Relaxed structures: TaAs2

A uniaxial stress strained TaAs2 along [010]. Positive strain is tensile. The atoms and the rest of the lattice relaxed, so that the only stress is the imposed one.

TaAs2 (C2/m), relaxed in SOGGA (VASP):
{"group": "C2/m", "cell": {"a": 9.321, "b": 3.35, "c": 7.727, "beta": 119.65}, "sites": [["As", "4i", 0.0948, 0.5, 0.8905], ["As", "4i", 0.1402, 0, 0.5269], ["Ta", "4i", 0.1568, 0, 0.195]]}

TaAs2 (C2/m), -3% uniaxial strain along [010], relaxed in r2SCAN (VASP):
{"group": "C2/m", "cell": {"a": 9.405, "b": 3.319, "c": 7.84, "beta": 119.44}, "sites": [["As", "4i", 0.0954, 0.5, 0.8943], ["As", "4i", 0.1392, 0, 0.5269], ["Ta", "4i", 0.1575, 0, 0.1969]]}

TaAs2 (C2/m), -3% uniaxial strain along [010], relaxed in PBEsol (GPAW):
{"group": "C2/m", "cell": {"a": 9.388, "b": 3.272, "c": 7.791, "beta": 119.32}, "sites": [["As", "4i", 0.0959, 0.5, 0.8916], ["As", "4i", 0.1397, 0, 0.5263], ["Ta", "4i", 0.1567, 0, 0.1958]]}

TaAs2 (C2/m), -3% uniaxial strain along [010], relaxed in SOGGA (VASP):
{"group": "C2/m", "cell": {"a": 9.363, "b": 3.25, "c": 7.763, "beta": 119.3}, "sites": [["As", "4i", 0.096, 0.5, 0.8907], ["As", "4i", 0.1395, 0, 0.5259], ["Ta", "4i", 0.1565, 0, 0.1956]]}

TaAs2 (C2/m), -1.5% uniaxial strain along [010], relaxed in r2SCAN (VASP):
{"group": "C2/m", "cell": {"a": 9.388, "b": 3.371, "c": 7.819, "beta": 119.63}, "sites": [["As", "4i", 0.095, 0.5, 0.8943], ["As", "4i", 0.1395, 0, 0.5275], ["Ta", "4i", 0.1574, 0, 0.1965]]}

TaAs2 (C2/m), -1.5% uniaxial strain along [010], relaxed in PBEsol (GPAW):
{"group": "C2/m", "cell": {"a": 9.365, "b": 3.323, "c": 7.772, "beta": 119.49}, "sites": [["As", "4i", 0.0953, 0.5, 0.8914], ["As", "4i", 0.14, 0, 0.5267], ["Ta", "4i", 0.1566, 0, 0.1954]]}

TaAs2 (C2/m), -1.5% uniaxial strain along [010], relaxed in SOGGA (VASP):
{"group": "C2/m", "cell": {"a": 9.341, "b": 3.3, "c": 7.745, "beta": 119.47}, "sites": [["As", "4i", 0.0955, 0.5, 0.8906], ["As", "4i", 0.1398, 0, 0.5263], ["Ta", "4i", 0.1565, 0, 0.1953]]}

TaAs2 (C2/m), +1.5% uniaxial strain along [010], relaxed in r2SCAN (VASP):
{"group": "C2/m", "cell": {"a": 9.354, "b": 3.473, "c": 7.786, "beta": 120.02}, "sites": [["As", "4i", 0.0944, 0.5, 0.8944], ["As", "4i", 0.1401, 0, 0.5286], ["Ta", "4i", 0.1575, 0, 0.196]]}

TaAs2 (C2/m), +1.5% uniaxial strain along [010], relaxed in PBEsol (GPAW):
{"group": "C2/m", "cell": {"a": 9.329, "b": 3.424, "c": 7.738, "beta": 119.89}, "sites": [["As", "4i", 0.0942, 0.5, 0.8913], ["As", "4i", 0.1406, 0, 0.5279], ["Ta", "4i", 0.157, 0, 0.1949]]}

TaAs2 (C2/m), +1.5% uniaxial strain along [010], relaxed in SOGGA (VASP):
{"group": "C2/m", "cell": {"a": 9.303, "b": 3.4, "c": 7.711, "beta": 119.85}, "sites": [["As", "4i", 0.0943, 0.5, 0.8905], ["As", "4i", 0.1406, 0, 0.5275], ["Ta", "4i", 0.1568, 0, 0.1947]]}

TaAs2 (C2/m), +3% uniaxial strain along [010], relaxed in r2SCAN (VASP):
{"group": "C2/m", "cell": {"a": 9.339, "b": 3.525, "c": 7.766, "beta": 120.16}, "sites": [["As", "4i", 0.0941, 0.5, 0.8943], ["As", "4i", 0.1405, 0, 0.5292], ["Ta", "4i", 0.1575, 0, 0.1958]]}

TaAs2 (C2/m), +3% uniaxial strain along [010], relaxed in PBEsol (GPAW):
{"group": "C2/m", "cell": {"a": 9.308, "b": 3.475, "c": 7.721, "beta": 120.08}, "sites": [["As", "4i", 0.0937, 0.5, 0.8913], ["As", "4i", 0.141, 0, 0.5287], ["Ta", "4i", 0.1572, 0, 0.1948]]}

TaAs2 (C2/m), +3% uniaxial strain along [010], relaxed in SOGGA (VASP):
{"group": "C2/m", "cell": {"a": 9.285, "b": 3.451, "c": 7.693, "beta": 120.06}, "sites": [["As", "4i", 0.0937, 0.5, 0.8904], ["As", "4i", 0.141, 0, 0.5283], ["Ta", "4i", 0.1572, 0, 0.1946]]}

TaAs2 (C2/m), +3% uniaxial strain along [010], other dimensions held, relaxed in r2SCAN (VASP):
{"group": "C2/m", "cell": {"a": 9.368, "b": 3.525, "c": 7.801, "beta": 119.8}, "sites": [["As", "4i", 0.0944, 0.5, 0.8952], ["As", "4i", 0.1409, 0, 0.5296], ["Ta", "4i", 0.1572, 0, 0.1958]]}

TaAs2 (C2/m), +3% uniaxial strain along [010], other dimensions held, relaxed in PBEsol (GPAW):
{"group": "C2/m", "cell": {"a": 9.345, "b": 3.475, "c": 7.755, "beta": 119.68}, "sites": [["As", "4i", 0.0942, 0.5, 0.8923], ["As", "4i", 0.1415, 0, 0.5292], ["Ta", "4i", 0.1569, 0, 0.1948]]}

TaAs2 (C2/m), +3% uniaxial strain along [010], other dimensions held, relaxed in SOGGA (VASP):
{"group": "C2/m", "cell": {"a": 9.32, "b": 3.451, "c": 7.727, "beta": 119.65}, "sites": [["As", "4i", 0.0942, 0.5, 0.8915], ["As", "4i", 0.1413, 0, 0.5287], ["Ta", "4i", 0.1566, 0, 0.1946]]}
